Orthorhombic RuCoAl4 from first principles

This crystal was derived from RuCuAl4 (Cmmm; itself made from Al2Cu by substitution) by replacing Cu by Co.

PBEsol: plane-wave DFT (Quantum ESPRESSO), gave the structure
MACE-MPA-0: machine-learned potential, relaxed for itself

Computing times, on virtual CPUs of a shared server
Method | k-points | One run
PBEsol (Quantum ESPRESSO) | 8×8×9 | 2.3 min on 8 CPUs
r2SCAN (VASP) | 8×8×9 | not given
MACE-MPA-0 | n/a | under 1 s on 1 CPU
One run is the wall time to compute the 6-atom cell from scratch, at fixed geometry with those k-points, plus any analysis of its bands, orbitals and charges, which differs between methods.

The density of states is a broadened average over interpolated bands, and can be 20% or more from the value at the Fermi level itself. The properties listed below are for a state with no moment on Co.

data_RuCoAl4
_symmetry_space_group_name_H-M 'Cmmm'
_symmetry_Int_Tables_number 65
_cell_length_a 5.446
_cell_length_b 8.307
_cell_length_c 4.143
_cell_angle_alpha 90
_cell_angle_beta 90
_cell_angle_gamma 90
loop_
_atom_site_label
_atom_site_fract_x
_atom_site_fract_y
_atom_site_fract_z
Al1 0.2576 0 0.5
Al2 0.25 0.25 0
Co1 0 0.5 0
Ru1 0 0 0

Property | Method and value
Formation energy (eV/atom) | PBEsol gives −0.436, MACE-MPA-0 gives −0.476
Volume per atom (Å³) | PBEsol gives 15.62, MACE-MPA-0 gives 15.93
Bulk modulus (GPa) | MACE-MPA-0 gives 125
Density of states at E_F (states/eV per atom) | PBEsol gives 0.36

It has no band gap in PBEsol.

At 0 K, MACE-MPA-0 finds no imaginary vibration in a supercell of 48 atoms.